Relaxed structures: W2Mo2STe7

One point defect at a time was put into W2Mo2STe7: Mo interstitial; H interstitial. The perfect cell has 24 atoms. Its lattice was held, and the atoms relaxed.

W2Mo2STe7 (P1), relaxed in r2SCAN+rVV10 (our DFT code):
24
Lattice="1.253 -3.4894 -5.9106 1.253 3.4894 -5.9106 13.1977 -1.7447 5.8552" pbc="T T T"
S 4.057 0 -9.462
Mo 5.055 0 -7.245
Te 3.068 -1.745 -6.565
Te 3.068 1.744 -6.565
Te 10.278 0 -6.074
Te 6.565 -1.745 -5.819
W 11.844 -1.745 -4.71
W 4.397 -1.744 -4.164
W 4.397 1.745 -4.164
S 2.804 0 -3.551
Te 9.656 -1.745 -3.111
Te 9.656 1.745 -3.111
Te 6.048 -3.489 -2.859
Te 6.048 0 -2.859
Te 13.205 -1.745 -2.367
Mo 11.224 -3.489 -1.751
Mo 11.224 0 -1.751
Mo 3.802 0 -1.335
Te 9.025 0 -0.163
Te 5.312 -1.745 0.091
Te 12.584 -3.489 0.6
Te 12.584 0 0.6
W 10.591 -1.745 1.2
Te 11.952 -1.745 3.544

W2Mo2STe7 (started in P1), relaxed in rVV10 (our DFT code) (doubtful: it relaxed to a cell whose proportions differ from the given one's by over 8%):
{"group": "Cm", "cell": {"a": 28.95, "b": 3.546, "c": 6.138, "beta": 102.16}, "sites": [["Mo", "2a", 0.124, 0.5, 0.959], ["Mo", "2a", 0.3783, 0.5, 0.5325], ["S", "2a", 0.4298, 0.5, 0.2597], ["Te", "2a", 0.0586, 0.5, 0.228], ["Te", "2a", 0.0591, 0, 0.7264], ["Te", "2a", 0.1892, 0, 0.8572], ["Te", "2a", 0.1896, 0.5, 0.3564], ["Te", "2a", 0.3106, 0.5, 0.142], ["Te", "2a", 0.3147, 0, 0.6492], ["Te", "2a", 0.443, 0, 0.7756], ["W", "2a", 0.1243, 0, 0.4584], ["W", "2a", 0.3786, 0, 0.0556]]}

W2Mo2STe7 (started in P1), relaxed in vdW-DF3-opt2 (Quantum ESPRESSO):
{"group": "Cm", "cell": {"a": 28.594, "b": 3.494, "c": 6.046, "beta": 102.11}, "sites": [["Mo", "2a", 0.1242, 0.5, 0.9596], ["Mo", "2a", 0.3782, 0.5, 0.5319], ["S", "2a", 0.43, 0.5, 0.2603], ["Te", "2a", 0.0582, 0.5, 0.2277], ["Te", "2a", 0.0587, 0, 0.7264], ["Te", "2a", 0.1899, 0, 0.8581], ["Te", "2a", 0.1904, 0.5, 0.3572], ["Te", "2a", 0.3099, 0.5, 0.1413], ["Te", "2a", 0.314, 0, 0.6481], ["Te", "2a", 0.4432, 0, 0.7754], ["W", "2a", 0.1245, 0, 0.4585], ["W", "2a", 0.3785, 0, 0.0556]]}

A neutral Mo interstitial in W2Mo2STe7 (P1), 24-atom cell, spin-polarized, relaxed in r2SCAN+rVV10 (our DFT code) (doubtful: the result may have an error that comes from the set-up or the analysis):
25
Lattice="1.253 -3.4894 -5.9106 1.253 3.4894 -5.9106 13.1977 -1.7447 5.8552" pbc="T T T"
S 3.692 0.009 -9.602
Mo 5.108 0.027 -7.68
Te 3.098 -1.796 -6.648
Te 3.07 1.785 -6.64
Te 10.33 -0.003 -6.139
Te 6.534 -1.81 -5.935
Mo 4.638 0.008 -5.269
W 11.898 -1.749 -4.784
W 4.332 -2.088 -4.002
W 4.328 2.094 -3.995
S 2.756 0.009 -3.7
Te 9.712 -1.741 -3.188
Te 9.71 1.739 -3.187
Te 6.084 0.002 -2.967
Te 6.331 -3.485 -2.87
Te 13.25 -1.747 -2.437
Mo 11.268 -3.491 -1.826
Mo 11.273 0 -1.822
Mo 3.803 -0.031 -1.544
Te 9.071 0.001 -0.238
Te 5.308 -1.693 -0.005
Te 12.63 -3.487 0.522
Te 12.634 -0.003 0.525
W 10.64 -1.742 1.124
Te 11.999 -1.744 3.468

A neutral Mo interstitial in W2Mo2STe7 (P1), 24-atom cell, spin-polarized, relaxed in rVV10 (our DFT code) (doubtful: it relaxed to a cell whose proportions differ from the given one's by over 8%):
25
Lattice="1.271 -3.5459 -6.0054 1.271 3.5459 -6.0054 13.2125 -1.7729 5.9122" pbc="T T T"
S 3.699 0.006 -9.764
Mo 5.131 0.026 -7.81
Te 3.1 -1.827 -6.764
Te 3.076 1.817 -6.757
Te 10.343 -0.002 -6.263
Te 6.58 -1.842 -6.043
Mo 4.657 0.006 -5.357
W 11.941 -1.778 -4.89
W 4.341 -2.119 -4.063
W 4.338 2.119 -4.052
S 2.738 0.01 -3.778
Te 9.721 -1.768 -3.265
Te 9.72 1.767 -3.264
Te 6.145 0.001 -3.03
Te 6.378 -3.541 -2.927
Te 13.314 -1.775 -2.502
Mo 11.301 -3.547 -1.879
Mo 11.306 0 -1.875
Mo 3.818 -0.027 -1.606
Te 9.064 0.002 -0.269
Te 5.331 -1.716 -0.018
Te 12.689 -3.543 0.506
Te 12.694 -0.004 0.508
W 10.664 -1.769 1.113
Te 12.044 -1.772 3.495

A neutral H interstitial in W2Mo2STe7 (P1), 24-atom cell, relaxed in r2SCAN+rVV10 (our DFT code):
25
Lattice="1.253 -3.4894 -5.9106 1.253 3.4894 -5.9106 13.1977 -1.7447 5.8552" pbc="T T T"
S 4.021 0.027 -9.548
Mo 5.023 0.022 -7.337
Te 3.029 -1.719 -6.651
Te 3.049 1.773 -6.659
Te 10.31 0.026 -6.047
Te 6.529 -1.712 -5.9
W 11.846 -1.945 -4.857
W 4.36 -1.721 -4.248
W 4.36 1.775 -4.249
H 11.62 -3.463 -3.776
S 2.771 0.027 -3.634
Te 9.672 -1.655 -3.129
Te 9.673 1.708 -3.128
Te 6.013 0.028 -2.952
Te 6.023 -3.463 -2.944
Te 13.139 -1.654 -2.398
Mo 11.201 -3.462 -1.785
Mo 11.141 0.027 -1.492
Mo 3.776 0.031 -1.419
Te 8.734 0.026 -0.234
Te 5.274 -1.724 0.007
Te 12.488 -3.463 0.599
Te 12.824 0.026 0.653
W 10.593 -1.492 1.053
Te 11.885 -1.782 3.512

A neutral H interstitial in W2Mo2STe7 (P1), 24-atom cell, relaxed in rVV10 (our DFT code) (doubtful: it relaxed to a cell whose proportions differ from the given one's by over 8%):
25
Lattice="1.271 -3.5459 -6.0054 1.271 3.5459 -6.0054 13.2125 -1.7729 5.9122" pbc="T T T"
S 4.034 0.026 -9.715
Mo 5.05 0.021 -7.475
Te 3.024 -1.747 -6.772
Te 3.049 1.801 -6.783
Te 10.322 0.027 -6.165
Te 6.578 -1.739 -6.009
W 11.888 -1.978 -4.964
W 4.373 -1.75 -4.328
W 4.373 1.804 -4.328
S 2.766 0.028 -3.707
Te 9.68 -1.683 -3.197
Te 9.68 1.737 -3.197
Te 6.072 -3.52 -3.007
Te 6.06 0.028 -3.016
Te 13.199 -1.683 -2.458
Mo 11.231 -3.519 -1.829
Mo 3.786 0.033 -1.461
Mo 11.171 0.026 -1.529
Te 8.718 0.027 -0.261
Te 5.304 -1.753 -0.01
Te 12.546 -3.518 0.59
Te 12.892 0.027 0.645
W 10.616 -1.513 1.042
H 10.389 0.028 2.134
Te 11.927 -1.809 3.548

A neutral H interstitial in W2Mo2STe7 (P1), 24-atom cell, relaxed in vdW-DF3-opt2 (Quantum ESPRESSO):
25
Lattice="1.2527 -3.4938 -5.9153 1.2527 3.4938 -5.9153 13.0544 -1.7469 5.8304" pbc="T T T"
S 3.97 0.026 -9.563
Mo 4.988 0.021 -7.359
Te 2.975 -1.721 -6.669
Te 2.999 1.776 -6.678
Te 10.164 0.027 -6.085
Te 6.514 -1.713 -5.909
W 11.735 -1.924 -4.882
W 4.32 -1.725 -4.254
W 4.319 1.778 -4.254
H 11.512 -3.467 -3.805
S 2.721 0.027 -3.644
Te 9.539 -1.663 -3.153
Te 9.54 1.715 -3.154
Te 6.004 0.028 -2.959
Te 6.017 -3.468 -2.949
Te 13.051 -1.663 -2.415
Mo 11.089 -3.468 -1.796
Mo 11.035 0.026 -1.527
Mo 3.742 0.033 -1.434
Te 8.61 0.027 -0.259
Te 5.258 -1.727 0.001
Te 12.417 -3.467 0.583
Te 12.73 0.027 0.636
W 10.482 -1.516 1.033
Te 11.798 -1.779 3.499
